Triclinic Ag2B2SeS3 from first principles

This crystal was derived from AgBS2 (C2/c) by replacing 25% of the S by Se in an ordered pattern.

How was it computed?
We optimised the atoms and lattice with plane-wave r2SCAN in our DFT code. We then ran G0W0@PBEsol (VASP) on the result.

Computing times, on virtual CPUs of a shared AMD EPYC server
Method | k-points | One run
r2SCAN (our DFT code) | 5×5×5 | 1.8 min on 1 CPU
HSE06 (VASP) | 3×3×3 | not given
HSE06 (our DFT code) | 3×3×3 | 73 s on 1 CPU
G0W0@PBEsol (VASP) | 3×3×3 | not given
evGW0@PBEsol (VASP) | 3×3×3 | not given
One run is the wall time to compute the 8-atom cell from scratch, at fixed geometry with those k-points, plus any analysis of its bands, orbitals and charges, which differs between methods. Semilocal runs correct the energies, forces and stresses of HSE06 (VASP) and HSE06 (our DFT code) for a coarse k-mesh, and a single run's time leaves them out.

The G0W0@PBEsol k-mesh misses a band edge, which was reached by a step of 0.40 eV along the r2SCAN bands. The formation energy's elemental references include the S8 molecule.

Where are the atoms?
The crystal is triclinic (P1). Its primitive cell in JSON:
{"lattice_angstrom": [[6.0072, -0.0091, -0.1054], [-0.9748, 5.8366, 0.064], [-1.6836, -1.8352, 4.6517]], "species": ["B", "B", "Se", "S", "S", "S", "Ag", "Ag"], "fractional": [[0.5007, 0.4932, 0.2425], [0.4893, 0.5029, 0.7514], [0.7804, 0.5217, 0.6201], [0.2446, 0.4663, 0.3867], [0.4574, 0.2413, 0.896], [0.5326, 0.7574, 0.0979], [0.91, 0.0905, 0.244], [0.085, 0.9266, 0.7615]]}

What is known of its stability?
At 0 K, r2SCAN finds no imaginary vibration at the zone centre, though the hybrid HSE06 in our DFT code finds almost no stiffness against one strain.

What does the calculation predict?
Property | r2SCAN | G0W0@PBEsol
Band gap (eV) | 1.75 | 2.37
Formation energy (eV/atom) | −0.278 | n/a
Volume per atom (Å³) | 20.32 | n/a
Mean static permittivity | 9.5 | n/a

In r2SCAN the gap is indirect; the valence edge is mainly S p, Ag d and Se p. The self-consistent evGW0@PBEsol in the program VASP gives a band gap of 2.50 eV. The hybrid HSE06 in our DFT code disagrees on the volume per atom, giving 22.43 Å³. The hybrid HSE06 in the program VASP disagrees on the volume per atom, giving 22.27 Å³. AM05 in the program VASP has no result, as its relaxation didn't settle in 14 steps. Local-orbital LDA in the program SIESTA has no result, as its relaxation didn't settle in 14 steps.